Relaxed structures from a DFT study of interstitial Co in AlSb (F-43m)

They can include metastable forms and reference structures, such as a clean host or a free molecule. Learned potentials proposed many of the starting structures, and made any amorphous part.

A periodic cell (Al27CoSb27, charge +3, atomic moments summing to 1.9 μB), relaxed in r2SCAN+rVV10:
55
Lattice="9.2372 0 -9.2372 0 9.2372 -9.2372 9.2372 9.2372 0" pbc="T T T"
Sb 13.84 13.848 -16.956
Sb 10.794 10.776 -16.916
Sb 16.913 16.91 -16.936
Al 9.223 6.181 -15.388
Al 12.297 9.223 -15.38
Al 15.353 12.328 -15.402
Sb 13.842 10.757 -13.865
Sb 10.738 13.842 -13.871
Sb 16.901 13.837 -13.866
Sb 13.804 16.906 -13.942
Sb 10.763 7.678 -13.847
Sb 7.695 10.774 -13.818
Al 12.246 12.271 -12.367
Al 9.216 3.095 -12.305
Al 6.188 6.188 -12.294
Al 12.299 6.156 -12.312
Al 9.231 9.223 -12.314
Al 15.362 9.239 -12.309
Co 12.993 16.081 -11.615
Sb 10.761 4.606 -10.782
Sb 13.828 7.692 -10.783
Sb 4.613 10.764 -10.758
Sb 10.747 10.758 -10.77
Sb 16.915 10.765 -10.789
Sb 13.824 13.743 -10.79
Sb 7.652 13.845 -10.773
Sb 10.666 16.907 -10.81
Sb 7.691 7.703 -10.745
Al 15.362 6.175 -9.251
Al 9.212 12.33 -9.26
Al 9.204 0.071 -9.174
Al 6.205 3.069 -9.168
Al 12.294 3.088 -9.246
Al 3.078 6.188 -9.19
Al 9.233 6.151 -9.243
Al 12.302 9.239 -9.25
Al 6.161 9.261 -9.213
Sb 7.7 4.634 -7.675
Sb 4.625 7.703 -7.685
Sb 10.743 7.707 -7.718
Sb 7.693 10.799 -7.685
Sb 13.822 10.763 -7.697
Sb 10.748 13.839 -7.709
Al 6.199 0.07 -6.17
Al 3.069 3.094 -6.158
Al 9.208 3.059 -6.166
Al 12.242 6.12 -6.226
Al 9.205 9.236 -6.169
Al 6.129 6.15 -6.145
Sb 4.593 4.607 -4.614
Sb 7.653 7.706 -4.632
Sb 10.733 10.771 -4.641
Al 3.058 0.076 -3.078
Al 6.126 3.085 -3.081
Al 9.145 6.119 -3.134

A periodic cell (Al27CoSb27, charge +1, atomic moments summing to 1.9 μB), relaxed in r2SCAN+rVV10:
55
Lattice="9.2372 0 -9.2372 0 9.2372 -9.2372 9.2372 9.2372 0" pbc="T T T"
Sb 10.766 10.78 -16.93
Sb 13.855 13.862 -16.907
Sb 16.921 16.959 -16.931
Al 12.292 9.237 -15.398
Al 9.241 12.316 -15.394
Al 18.445 15.415 -15.403
Sb 16.884 13.865 -13.856
Sb 10.763 7.694 -13.849
Sb 7.692 10.797 -13.841
Sb 13.847 10.796 -13.845
Sb 10.801 13.866 -13.834
Co 13.875 13.968 -13.805
Sb 13.843 16.949 -13.844
Al 6.155 6.194 -12.288
Al 12.304 6.155 -12.313
Al 9.228 9.239 -12.324
Al 15.397 9.234 -12.295
Al 12.292 12.293 -12.285
Al 18.445 12.315 -12.298
Al 9.242 15.417 -12.29
Sb 10.762 4.626 -10.773
Sb 7.703 7.715 -10.752
Sb 13.842 7.693 -10.772
Sb 4.615 10.796 -10.768
Sb 10.757 10.761 -10.756
Sb 16.921 10.779 -10.765
Sb 7.696 13.865 -10.766
Sb 13.836 13.863 -10.786
Sb 10.763 16.963 -10.762
Al 9.223 0.013 -9.226
Al 6.16 3.077 -9.229
Al 12.292 3.077 -9.227
Al 9.23 6.147 -9.222
Al 15.402 6.176 -9.225
Al 6.129 9.238 -9.228
Al 12.325 9.237 -9.225
Al 9.226 12.321 -9.228
Al 12.287 15.418 -9.234
Sb 7.688 4.626 -7.681
Sb 4.609 7.695 -7.683
Sb 10.762 7.709 -7.696
Sb 7.693 10.763 -7.699
Sb 13.837 10.797 -7.686
Sb 10.756 13.867 -7.693
Al 6.162 0.021 -6.16
Al 12.306 6.181 -6.156
Al 6.159 12.292 -6.17
Al 3.064 3.1 -6.149
Al 6.147 6.157 -6.143
Al 9.229 9.237 -6.136
Sb 4.607 4.625 -4.609
Sb 7.689 7.696 -4.609
Sb 10.759 10.799 -4.617
Al 3.051 0.025 -3.057
Al 6.151 3.098 -3.07

A periodic cell (Al27CoSb27, charge -1), relaxed in r2SCAN+rVV10:
55
Lattice="9.2372 0 -9.2372 0 9.2372 -9.2372 9.2372 9.2372 0" pbc="T T T"
Sb 10.814 10.741 -16.967
Sb 13.864 13.854 -17.016
Sb 16.976 16.883 -16.974
Al 9.256 12.259 -15.442
Al 12.359 15.36 -15.428
Al 15.45 18.429 -15.445
Al 14.474 13.226 -14.484
Sb 10.794 7.673 -13.875
Sb 7.721 10.74 -13.874
Sb 10.745 13.842 -13.892
Sb 17.017 13.817 -13.898
Sb 13.881 16.959 -13.872
Sb 13.798 10.724 -13.795
Co 13.13 14.579 -13.128
Al 15.439 15.331 -12.379
Al 9.258 9.206 -12.306
Al 6.182 12.295 -12.331
Al 12.304 12.307 -12.297
Sb 10.79 4.598 -10.795
Sb 7.676 7.686 -10.793
Sb 13.875 7.676 -10.796
Sb 4.67 10.746 -10.776
Sb 16.97 10.738 -10.814
Sb 7.748 13.824 -10.801
Sb 10.817 16.913 -10.808
Sb 10.745 10.784 -10.745
Sb 13.901 13.841 -10.743
Al 9.259 6.171 -9.262
Al 12.308 9.21 -9.258
Al 3.105 12.289 -9.273
Al 15.448 12.256 -9.254
Al 6.191 15.359 -9.288
Al 9.269 18.44 -9.266
Al 3.12 6.164 -9.234
Al 6.293 9.303 -9.169
Al 9.164 12.226 -9.16
Sb 7.725 4.602 -7.722
Sb 4.676 7.708 -7.718
Sb 10.78 7.7 -7.683
Sb 13.879 10.736 -7.72
Sb 10.812 13.822 -7.749
Sb 7.527 10.967 -7.518
Al 9.171 9.305 -6.28
Al 6.176 6.137 -6.171
Al 3.108 9.205 -6.173
Al 12.337 12.29 -6.18
Al 9.291 15.353 -6.195
Sb 7.726 7.702 -4.668
Sb 10.79 10.736 -4.663
Sb 4.64 4.59 -4.639
Al 3.104 0.016 -3.089
Al 3.1 6.129 -3.1
Al 9.241 6.162 -3.106
Al 6.176 9.204 -3.108
Al 9.277 12.282 -3.111

A periodic cell (Al27CoSb27, charge -1, atomic moments summing to 1.3 μB), relaxed in r2SCAN+rVV10:
55
Lattice="9.2372 0 -9.2372 0 9.2372 -9.2372 9.2372 9.2372 0" pbc="T T T"
Sb 13.891 13.85 -16.959
Sb 16.962 16.896 -16.959
Sb 10.811 10.759 -16.949
Al 9.261 12.285 -15.416
Al 12.392 15.329 -15.359
Al 15.424 18.433 -15.425
Sb 10.785 7.694 -13.859
Sb 7.715 10.748 -13.88
Sb 13.872 10.759 -13.867
Sb 16.966 13.841 -13.892
Sb 10.71 13.876 -13.846
Sb 13.845 17.018 -13.844
Co 13.177 14.543 -13.181
Al 12.383 12.349 -12.379
Al 15.355 15.32 -12.396
Al 9.245 9.223 -12.304
Al 6.173 12.287 -12.339
Sb 10.784 4.61 -10.778
Sb 7.666 7.642 -10.84
Sb 13.858 7.694 -10.782
Sb 4.636 10.77 -10.774
Sb 10.817 10.8 -10.819
Sb 16.95 10.76 -10.812
Sb 7.701 13.832 -10.787
Sb 10.785 16.923 -10.786
Sb 13.845 13.879 -10.707
Al 6.189 9.209 -9.265
Al 9.257 12.282 -9.258
Al 15.414 12.285 -9.263
Al 3.069 6.163 -9.203
Al 9.245 6.172 -9.248
Al 12.301 9.225 -9.246
Al 3.108 12.314 -9.245
Al 9.247 18.461 -9.248
Sb 7.719 4.596 -7.721
Sb 10.829 7.648 -7.67
Sb 4.643 7.7 -7.704
Sb 13.879 10.747 -7.717
Sb 7.717 10.76 -7.719
Sb 10.787 13.829 -7.701
Al 0.035 6.131 -6.166
Al 6.174 6.133 -6.177
Al 3.106 9.214 -6.156
Al 9.261 9.213 -6.188
Al 6.158 12.307 -6.159
Al 12.342 12.286 -6.173
Sb 4.63 4.605 -4.63
Sb 7.702 7.698 -4.644
Sb 10.778 10.769 -4.635
Al 3.072 0.026 -3.07
Al 3.089 6.144 -3.087
Al 9.202 6.164 -3.07
Al 6.157 9.211 -3.102
Al 9.254 12.315 -3.104
Al 6.167 6.134 -0.032

A periodic cell (Al27CoSb27, charge -3), relaxed in r2SCAN+rVV10:
55
Lattice="9.2372 0 -9.2372 0 9.2372 -9.2372 9.2372 9.2372 0" pbc="T T T"
Sb 13.962 13.79 -17.055
Sb 10.807 10.797 -16.92
Sb 16.951 16.922 -16.948
Al 9.284 12.352 -15.36
Al 15.388 18.433 -15.386
Al 12.504 15.217 -15.349
Al 14.478 13.18 -14.492
Sb 17.056 13.75 -13.996
Sb 10.779 7.685 -13.877
Sb 7.717 10.76 -13.872
Sb 13.862 10.658 -13.846
Sb 10.704 13.94 -13.786
Sb 13.827 17.001 -13.818
Co 13.197 14.464 -13.197
Al 15.358 15.19 -12.525
Al 12.428 12.357 -12.418
Al 9.24 9.209 -12.286
Al 6.171 12.294 -12.315
Sb 7.627 7.592 -10.893
Sb 10.784 4.598 -10.789
Sb 13.876 7.687 -10.781
Sb 4.652 10.74 -10.762
Sb 10.821 10.807 -10.821
Sb 16.93 10.792 -10.801
Sb 7.729 13.83 -10.778
Sb 10.773 16.954 -10.766
Sb 13.803 13.935 -10.701
Al 9.254 6.204 -9.26
Al 3.117 12.305 -9.262
Al 15.368 12.345 -9.279
Al 6.195 15.37 -9.283
Al 9.24 0.026 -9.232
Al 3.073 6.188 -9.181
Al 6.307 9.239 -9.236
Al 12.285 9.211 -9.241
Al 9.22 12.199 -9.215
Sb 7.721 4.61 -7.719
Sb 4.66 7.73 -7.718
Sb 13.874 10.756 -7.718
Sb 10.786 13.831 -7.73
Sb 10.875 7.605 -7.633
Sb 7.616 10.868 -7.605
Al 9.238 9.242 -6.293
Al 6.174 6.156 -6.174
Al 3.103 9.21 -6.168
Al 12.321 12.292 -6.172
Al 9.283 15.364 -6.195
Sb 7.719 7.724 -4.655
Sb 4.634 4.602 -4.633
Sb 10.778 10.736 -4.644
Al 3.086 0.03 -3.074
Al 3.091 6.145 -3.091
Al 9.178 6.193 -3.06
Al 6.178 9.203 -3.096
Al 9.266 12.298 -3.122

A periodic cell (Al27CoSb27, charge -2, atomic moments summing to 0.8 μB), relaxed in r2SCAN+rVV10:
55
Lattice="9.2372 0 -9.2372 0 9.2372 -9.2372 9.2372 9.2372 0" pbc="T T T"
Sb 13.928 13.815 -17.027
Sb 16.965 16.899 -16.962
Sb 10.811 10.77 -16.945
Al 9.259 12.297 -15.409
Al 12.436 15.283 -15.381
Al 15.427 18.437 -15.422
Al 14.458 13.22 -14.47
Sb 17.03 13.772 -13.963
Sb 10.786 7.676 -13.877
Sb 7.721 10.746 -13.87
Sb 13.841 10.694 -13.834
Sb 10.704 13.885 -13.847
Sb 13.86 17 -13.848
Co 13.137 14.558 -13.135
Al 15.391 15.25 -12.457
Al 12.371 12.338 -12.365
Al 9.252 9.204 -12.294
Al 6.177 12.293 -12.323
Sb 7.648 7.632 -10.852
Sb 10.784 4.599 -10.792
Sb 13.876 7.679 -10.789
Sb 4.662 10.746 -10.764
Sb 10.79 10.795 -10.789
Sb 16.951 10.765 -10.812
Sb 7.739 13.824 -10.788
Sb 10.794 16.931 -10.787
Sb 13.857 13.879 -10.7
Al 9.257 6.193 -9.263
Al 12.295 9.207 -9.251
Al 3.115 12.306 -9.264
Al 15.416 12.29 -9.257
Al 6.191 15.362 -9.286
Al 3.097 6.176 -9.202
Al 0.017 9.235 -9.249
Al 6.307 9.268 -9.208
Al 9.199 12.203 -9.193
Sb 7.724 4.611 -7.723
Sb 10.835 7.647 -7.654
Sb 4.67 7.723 -7.717
Sb 13.874 10.742 -7.72
Sb 10.798 13.824 -7.741
Sb 7.578 10.914 -7.567
Al 9.211 9.272 -6.292
Al 6.174 6.148 -6.171
Al 3.105 9.209 -6.166
Al 12.33 12.292 -6.176
Al 9.287 15.355 -6.194
Sb 7.723 7.716 -4.663
Sb 10.783 10.739 -4.654
Sb 4.638 4.595 -4.635
Al 3.094 0.031 -3.079
Al 3.095 6.136 -3.095
Al 9.204 6.177 -3.083
Al 6.172 9.204 -3.104
Al 9.269 12.297 -3.121

A periodic cell (Al27CoSb27, atomic moments summing to 1.4 μB), relaxed in r2SCAN+rVV10:
55
Lattice="9.2372 0 -9.2372 0 9.2372 -9.2372 9.2372 9.2372 0" pbc="T T T"
Al 12.289 12.322 -18.42
Al 15.396 15.365 -18.419
Sb 10.785 10.73 -16.909
Sb 13.825 13.878 -16.853
Sb 16.914 16.953 -16.921
Al 9.282 12.323 -15.398
Al 18.406 15.366 -15.399
Al 15.188 12.284 -15.198
Sb 10.853 13.879 -13.863
Sb 10.71 7.63 -13.835
Sb 13.844 10.473 -13.845
Sb 7.723 10.822 -13.836
Sb 16.839 13.877 -13.828
Co 13.852 14.207 -13.82
Sb 13.848 17.053 -13.843
Al 12.504 12.287 -12.493
Al 12.29 6.128 -12.296
Al 6.157 6.281 -12.292
Al 9.276 9.283 -12.301
Al 18.408 12.322 -12.292
Al 9.283 15.366 -12.295
Sb 16.901 10.728 -10.787
Sb 10.837 10.875 -10.834
Sb 7.707 13.861 -10.752
Sb 13.867 13.879 -10.836
Sb 10.773 16.955 -10.771
Sb 10.74 4.605 -10.748
Sb 13.828 7.631 -10.717
Sb 7.717 7.781 -10.739
Sb 4.616 10.82 -10.736
Al 12.303 9.283 -9.272
Al 15.402 12.32 -9.272
Al 12.292 15.367 -9.275
Al 9.229 6.182 -9.224
Al 18.462 9.233 -9.228
Al 6.153 9.282 -9.182
Al 9.225 12.283 -9.228
Sb 7.711 4.605 -7.706
Sb 4.623 7.633 -7.74
Sb 10.741 7.782 -7.714
Sb 13.837 10.82 -7.716
Sb 10.744 13.861 -7.705
Sb 7.618 10.873 -7.619
Al 6.175 0.077 -6.171
Al 3.055 3.104 -6.159
Al 6.161 6.129 -6.16
Al 12.302 6.281 -6.158
Al 3.024 9.074 -6.192
Al 9.181 9.282 -6.152
Sb 4.606 4.618 -4.609
Sb 7.743 7.63 -4.623
Sb 10.732 10.822 -4.616
Al 6.159 3.103 -3.059
Al 3.043 0.076 -3.044
Al 6.189 9.069 -3.029

A periodic cell (Al27CoSb27, atomic moments summing to 2.3 μB), relaxed in r2SCAN+rVV10:
55
Lattice="9.2372 0 -9.2372 0 9.2372 -9.2372 9.2372 9.2372 0" pbc="T T T"
Sb 10.765 10.792 -16.925
Sb 13.862 13.869 -16.941
Sb 16.929 16.953 -16.93
Al 9.239 6.177 -15.399
Al 12.302 9.246 -15.391
Al 15.381 12.325 -15.386
Al 12.322 15.378 -15.371
Sb 16.938 13.865 -13.865
Sb 10.767 7.713 -13.845
Sb 7.686 10.781 -13.84
Sb 13.848 10.79 -13.845
Sb 10.753 13.864 -13.831
Co 13.851 13.913 -13.837
Sb 13.841 16.962 -13.846
Al 9.231 3.084 -12.305
Al 12.307 6.17 -12.307
Al 9.222 9.239 -12.3
Al 15.392 9.245 -12.3
Al 12.307 12.322 -12.307
Al 15.364 15.376 -12.324
Sb 10.766 4.632 -10.766
Sb 7.672 7.692 -10.782
Sb 13.843 7.713 -10.768
Sb 4.613 10.781 -10.763
Sb 10.755 10.778 -10.757
Sb 16.926 10.792 -10.765
Sb 7.683 13.861 -10.768
Sb 10.76 16.945 -10.762
Sb 13.827 13.863 -10.749
Al 9.229 0.015 -9.228
Al 6.15 3.081 -9.22
Al 12.305 3.082 -9.231
Al 3.056 6.176 -9.211
Al 9.227 6.171 -9.229
Al 15.399 6.179 -9.24
Al 6.16 9.243 -9.229
Al 12.298 9.242 -9.223
Al 9.228 12.319 -9.227
Sb 7.689 4.635 -7.689
Sb 4.615 7.714 -7.688
Sb 10.775 7.697 -7.677
Sb 7.7 10.784 -7.693
Sb 13.84 10.782 -7.687
Sb 10.768 13.86 -7.683
Al 6.155 0.012 -6.157
Al 9.232 9.243 -6.155
Al 3.071 3.085 -6.143
Al 9.22 3.081 -6.15
Al 6.146 6.168 -6.145
Sb 4.606 4.63 -4.606
Sb 7.688 7.713 -4.612
Sb 10.765 10.782 -4.608
Al 3.058 0.012 -3.057
Al 6.144 3.086 -3.071
Al 9.213 6.174 -3.058

A periodic cell (Al27CoSb27, charge +2, atomic moments summing to 2.4 μB), relaxed in r2SCAN+rVV10:
55
Lattice="9.2372 0 -9.2372 0 9.2372 -9.2372 9.2372 9.2372 0" pbc="T T T"
Sb 13.839 13.853 -16.955
Sb 10.792 10.785 -16.915
Sb 16.913 16.918 -16.934
Al 9.223 6.171 -15.391
Al 12.295 9.218 -15.381
Al 15.352 12.317 -15.403
Sb 13.841 10.76 -13.864
Sb 16.898 13.845 -13.871
Sb 10.746 13.851 -13.865
Sb 13.803 16.917 -13.943
Sb 10.76 7.682 -13.849
Sb 7.697 10.785 -13.815
Al 12.251 12.264 -12.362
Al 6.182 6.169 -12.291
Al 12.298 6.151 -12.314
Al 9.231 9.218 -12.313
Al 15.362 9.231 -12.308
Al 18.451 12.327 -12.31
Co 12.997 16.098 -11.614
Sb 10.757 4.612 -10.784
Sb 7.688 7.705 -10.753
Sb 13.828 7.695 -10.783
Sb 4.61 10.77 -10.76
Sb 10.748 10.763 -10.769
Sb 16.916 10.768 -10.79
Sb 13.828 13.746 -10.784
Sb 7.655 13.848 -10.773
Sb 10.666 16.917 -10.809
Al 15.363 6.169 -9.25
Al 9.21 12.319 -9.258
Al 9.207 0.065 -9.172
Al 6.213 3.061 -9.163
Al 12.293 3.086 -9.248
Al 9.231 6.147 -9.245
Al 3.084 6.173 -9.193
Al 12.304 9.233 -9.249
Al 6.157 9.251 -9.218
Sb 7.705 4.641 -7.67
Sb 4.622 7.707 -7.684
Sb 10.742 7.712 -7.72
Sb 7.687 10.799 -7.688
Sb 13.826 10.769 -7.696
Sb 10.746 13.845 -7.713
Al 6.202 0.065 -6.165
Al 9.213 3.06 -6.159
Al 12.243 6.119 -6.227
Al 9.202 9.228 -6.172
Al 12.306 12.327 -6.161
Al 6.13 6.146 -6.143
Sb 4.592 4.612 -4.615
Sb 7.655 7.711 -4.631
Sb 10.729 10.781 -4.647
Al 3.052 0.073 -3.082
Al 6.123 3.082 -3.079
Al 9.146 6.117 -3.131

A periodic cell (Al27CoSb27, charge -1), relaxed in r2SCAN+rVV10:
55
Lattice="9.2372 0 -9.2372 0 9.2372 -9.2372 9.2372 9.2372 0" pbc="T T T"
Al 15.329 15.322 -18.439
Al 18.379 18.381 -18.348
Sb 10.741 10.745 -16.936
Sb 13.79 13.782 -16.907
Sb 16.853 16.826 -16.84
Al 12.303 9.225 -15.393
Sb 10.759 7.672 -13.857
Sb 7.677 10.764 -13.866
Sb 13.841 10.752 -13.835
Sb 16.946 13.783 -13.801
Sb 10.749 13.855 -13.834
Sb 13.76 16.98 -13.826
Al 15.391 15.427 -12.362
Al 9.221 9.224 -12.317
Al 12.311 12.316 -12.311
Al 15.243 9.145 -12.233
Al 9.151 15.272 -12.239
Sb 16.998 10.587 -10.857
Sb 10.685 4.542 -10.809
Sb 7.687 7.703 -10.764
Sb 4.523 10.699 -10.833
Sb 10.768 10.766 -10.775
Sb 13.873 13.883 -10.811
Sb 10.585 17.002 -10.839
Sb 13.727 7.589 -10.722
Sb 7.616 13.742 -10.718
Al 6.33 3.11 -9.396
Al 3.087 6.299 -9.362
Al 9.287 6.197 -9.225
Al 12.28 9.225 -9.201
Al 6.168 9.298 -9.235
Al 9.23 12.265 -9.19
Sb 14.016 10.776 -7.875
Sb 10.795 13.959 -7.829
Sb 7.735 4.658 -7.705
Sb 4.641 7.732 -7.705
Sb 10.742 7.768 -7.6
Sb 7.754 10.724 -7.601
Al 3.389 3.329 -6.488
Al 9.23 3.074 -6.158
Al 12.294 6.158 -6.151
Al 6.307 6.316 -6.141
Al 15.341 9.22 -6.138
Al 6.165 12.287 -6.141
Al 9.236 15.313 -6.121
Al 9.413 9.402 -5.892
Sb 11.115 11.193 -4.869
Sb 4.739 4.726 -4.655
Sb 7.783 7.805 -4.411
Co 9.629 9.652 -3.506
Al 12.057 9.338 -3.233
Al 9.33 12.109 -3.213
Al 6.085 3.018 -3.089
Al 3.012 6.062 -3.1
Al 3.034 3.037 -0.042

A periodic cell (Al27CoSb27, charge -1), relaxed in r2SCAN+rVV10:
55
Lattice="9.2372 0 -9.2372 0 9.2372 -9.2372 9.2372 9.2372 0" pbc="T T T"
Sb 16.955 16.894 -16.953
Sb 10.802 10.769 -16.94
Sb 13.867 13.85 -16.95
Al 9.255 12.29 -15.407
Al 15.421 18.42 -15.417
Al 12.389 15.311 -15.301
Sb 7.704 10.748 -13.871
Sb 13.865 10.793 -13.859
Sb 16.96 13.847 -13.872
Sb 10.775 7.717 -13.844
Sb 10.679 13.897 -13.847
Sb 13.833 17.011 -13.831
Co 12.988 14.714 -12.984
Al 12.382 12.427 -12.378
Al 15.306 15.305 -12.398
Al 12.314 6.163 -12.311
Al 9.233 9.242 -12.274
Al 6.167 12.296 -12.334
Sb 10.767 4.635 -10.765
Sb 7.639 7.637 -10.844
Sb 13.848 7.714 -10.77
Sb 4.627 10.78 -10.771
Sb 10.83 10.837 -10.829
Sb 16.945 10.768 -10.803
Sb 7.69 13.84 -10.773
Sb 10.777 16.929 -10.778
Sb 13.86 13.897 -10.676
Al 6.182 9.212 -9.261
Al 9.259 12.299 -9.253
Al 15.41 12.284 -9.254
Al 3.064 6.182 -9.197
Al 9.224 6.202 -9.228
Al 0.004 9.237 -9.239
Al 12.276 9.242 -9.233
Sb 7.708 4.601 -7.71
Sb 4.633 7.711 -7.686
Sb 13.873 10.745 -7.703
Sb 7.717 10.76 -7.714
Sb 10.783 13.842 -7.689
Sb 10.838 7.639 -7.643
Al 6.167 6.138 -6.167
Al 9.264 9.214 -6.179
Al 6.169 12.319 -6.166
Al 12.339 12.296 -6.164
Al 0.028 6.144 -6.146
Al 3.102 9.239 -6.139
Sb 4.618 4.617 -4.615
Sb 7.685 7.714 -4.633
Sb 10.775 10.781 -4.626
Al 3.059 0.025 -3.058
Al 0.016 3.088 -3.088
Al 9.191 6.184 -3.06
Al 6.14 9.237 -3.097
Al 3.09 3.089 -0.009
Al 6.145 6.141 -0.019

A periodic cell (Al27CoSb27, charge -3), relaxed in r2SCAN+rVV10:
55
Lattice="9.2372 0 -9.2372 0 9.2372 -9.2372 9.2372 9.2372 0" pbc="T T T"
Sb 13.978 13.959 -17.158
Sb 10.845 10.86 -16.961
Sb 17.021 17.009 -17.017
Al 12.38 9.319 -15.399
Al 9.298 12.376 -15.39
Al 12.819 14.996 -14.985
Al 14.914 12.931 -14.916
Sb 17.16 13.942 -13.977
Sb 10.827 7.761 -13.889
Sb 7.775 10.797 -13.874
Sb 13.941 17.168 -13.948
Sb 13.765 10.851 -13.761
Sb 10.772 13.789 -13.725
Co 13.308 13.423 -13.309
Al 14.983 14.991 -12.823
Al 15.408 9.326 -12.377
Al 9.094 9.059 -12.303
Al 6.201 12.322 -12.334
Al 12.02 12.045 -12.027
Sb 7.46 7.433 -10.954
Sb 10.796 4.671 -10.79
Sb 13.892 7.768 -10.832
Sb 4.693 10.773 -10.77
Sb 16.971 10.86 -10.837
Sb 13.722 13.778 -10.771
Sb 7.78 13.861 -10.814
Sb 10.837 16.994 -10.831
Sb 10.553 10.497 -10.565
Al 3.108 6.187 -9.27
Al 6.315 9.194 -9.257
Al 15.391 12.373 -9.297
Al 9.237 6.279 -9.247
Al 12.296 9.067 -9.105
Al 9.114 12.231 -9.115
Sb 13.871 10.795 -7.779
Sb 10.812 13.854 -7.779
Sb 7.714 4.633 -7.715
Sb 4.641 7.734 -7.714
Sb 10.936 7.448 -7.476
Sb 7.522 10.844 -7.519
Al 6.248 0.117 -6.252
Al 0.138 6.231 -6.263
Al 9.257 9.2 -6.314
Al 6.175 6.177 -6.172
Al 12.336 12.319 -6.199
Sb 10.775 10.769 -4.687
Sb 4.639 4.616 -4.639
Sb 7.717 7.739 -4.641
Al 0.069 3.134 -3.15
Al 3.138 0.086 -3.132
Al 3.109 6.185 -3.106
Al 9.274 6.196 -3.105
Al 0.078 0.094 -0.069
Al 3.157 3.137 -0.058
Al 6.266 6.241 -0.142

A periodic cell (Al64CoSb64, charge +1, atomic moments summing to 1.9 μB), relaxed in r2SCAN+rVV10:
129
Lattice="-12.3163 0 12.3163 0 12.3163 12.3163 -12.3163 12.3163 0" pbc="T T T"
Al -0.006 0.019 0.013
Al -3.071 3.073 0.012
Al -3.071 0.018 3.074
Al -6.156 3.091 3.078
Al -0.006 3.071 3.074
Al -9.239 6.168 3.08
Al -3.076 6.159 3.086
Al -12.319 9.246 3.085
Al -6.162 9.239 3.081
Al -9.241 12.313 3.084
Sb -4.618 4.625 4.623
Sb -7.7 7.704 4.622
Sb -10.778 10.777 4.626
Sb -13.854 13.86 4.629
Al -6.143 0.013 6.143
Al -9.238 3.092 6.158
Al -3.076 3.089 6.16
Al -6.156 6.167 6.16
Al -9.241 9.236 6.164
Al -3.074 9.237 6.161
Al -12.319 12.312 6.161
Al -6.158 12.306 6.161
Al -9.242 15.389 6.153
Sb -7.699 4.63 7.698
Sb -10.787 7.699 7.698
Sb -4.606 7.698 7.702
Sb -13.868 10.773 7.698
Sb -7.694 10.768 7.702
Sb -16.936 13.866 7.7
Sb -10.773 13.85 7.701
Sb -13.843 16.939 7.703
Al -12.32 3.09 9.239
Al -6.159 3.092 9.236
Al -9.238 6.169 9.238
Al -12.325 9.236 9.237
Al -6.148 9.236 9.24
Al -15.395 12.325 9.232
Al -9.235 12.306 9.238
Al -3.071 12.313 9.242
Al -12.316 15.385 9.236
Al -15.386 18.478 9.241
Al -9.253 0.015 9.254
Al -18.458 9.267 9.257
Al -6.144 15.382 9.253
Al -9.253 18.445 9.259
Sb -10.777 4.627 10.775
Sb -13.87 7.695 10.771
Sb -7.69 7.701 10.779
Sb -16.928 10.793 10.791
Sb -10.78 10.771 10.776
Sb -4.608 10.775 10.78
Sb -7.697 13.845 10.777
Sb -20.012 13.867 10.776
Sb -13.855 13.852 10.782
Sb -16.929 16.939 10.778
Sb -10.786 16.918 10.795
Sb -13.842 20.015 10.778
Al -9.24 3.09 12.316
Al -18.461 6.149 12.311
Al -12.322 6.158 12.312
Al -6.154 6.162 12.317
Al -15.394 9.233 12.323
Al -9.236 9.234 12.314
Al -18.487 12.325 12.323
Al -12.312 12.313 12.318
Al -6.151 12.31 12.318
Al -15.396 15.394 12.315
Al -9.225 15.386 12.323
Al -12.315 18.478 12.327
Al -15.383 21.559 12.318
Sb -13.855 4.623 13.86
Sb -16.938 7.698 13.859
Sb -10.776 7.697 13.855
Sb -20.02 10.773 13.854
Sb -13.854 10.777 13.858
Sb -7.695 10.768 13.858
Sb -23.083 13.862 13.86
Sb -16.931 13.853 13.856
Sb -10.772 13.852 13.859
Sb -4.625 13.861 13.858
Sb -20.011 16.943 13.86
Sb -13.852 16.926 13.856
Sb -7.701 16.947 13.853
Sb -16.925 20.014 13.855
Sb -10.777 20.025 13.857
Sb -13.853 23.103 13.861
Al -9.251 6.147 15.401
Al -12.317 9.231 15.393
Al -15.394 12.315 15.398
Al -9.223 12.32 15.393
Al -18.482 15.386 15.389
Al -12.31 15.393 15.398
Al -15.388 18.473 15.389
Al -18.456 21.563 15.395
Sb -13.844 7.696 16.945
Sb -16.931 10.773 16.934
Sb -10.783 10.788 16.926
Sb -20.01 13.85 16.939
Sb -13.853 13.855 16.935
Sb -7.698 13.867 16.936
Sb -23.092 16.917 16.931
Sb -16.922 16.916 16.919
Sb -10.78 16.943 16.933
Sb -13.866 20.017 16.936
Sb -16.932 23.112 16.923
Sb -20.007 20.015 16.95
Al -9.248 9.262 18.459
Al -12.315 12.324 18.482
Al -15.394 15.385 18.482
Al -18.456 18.445 18.453
Al -24.616 18.459 18.465
Al -12.324 18.479 18.474
Al -15.408 21.572 18.457
Sb -13.844 10.773 20.015
Sb -16.935 13.845 20.015
Sb -10.776 13.867 20.013
Sb -20.006 16.939 20.021
Sb -13.867 16.942 20.012
Sb -23.07 20.016 20.022
Sb -16.957 20.017 20.006
Co -19.99 20.1 20.044
Sb -20.014 23.102 20.016
Al -15.414 18.461 21.565
Al -24.622 21.569 21.57
Sb -13.854 13.863 23.092
Sb -16.932 16.92 23.103
Sb -20.021 20.017 23.079
Sb -23.102 23.114 23.102
Al -21.572 21.572 24.627
